Relaxed structures: CsAgBr2Cl

In CsAgBr2Cl, every Cl atom was replaced by F or I. Each began in the structure of CsAgBr2Cl, and the atoms and the lattice relaxed within its symmetry.

CsAgBr2F (I4/mmm), unstable to distortion according to a learned potential, relaxed in PBEsol (GPAW):
{"group": "I4/mmm", "cell": {"a": 7.502, "c": 9.839}, "sites": [["Ag", "2a", 0, 0, 0], ["Ag", "2b", 0, 0, 0.5], ["Br", "8h", 0.2387, 0.2387, 0], ["Cs", "4d", 0, 0.5, 0.25], ["F", "4e", 0, 0, 0.293]]}

CsAgBr2I (I4/mmm), relaxed in PBEsol (GPAW):
{"group": "I4/mmm", "cell": {"a": 7.658, "c": 11.231}, "sites": [["Ag", "2a", 0, 0, 0], ["Ag", "2b", 0, 0, 0.5], ["Br", "8h", 0.2472, 0.2472, 0], ["Cs", "4d", 0, 0.5, 0.25], ["I", "4e", 0, 0, 0.2547]]}
